Relaxed structures: MnFe7

In MnFe7, every Fe atom was replaced by Co, Ni or Pt. Each began in the structure of MnFe7, and the atoms and the lattice relaxed within its symmetry.

MnNi7 (I4/mmm), held on the lattice of MnFe7, spin-polarized, relaxed in PBEsol (VASP):
{"group": "I4/mmm", "cell": {"a": 3.941, "c": 11.116}, "sites": [["Mn", "2a", 0, 0, 0], ["Ni", "2b", 0, 0, 0.5], ["Ni", "4e", 0, 0, 0.2528], ["Ni", "8g", 0, 0.5, 0.1274]]}
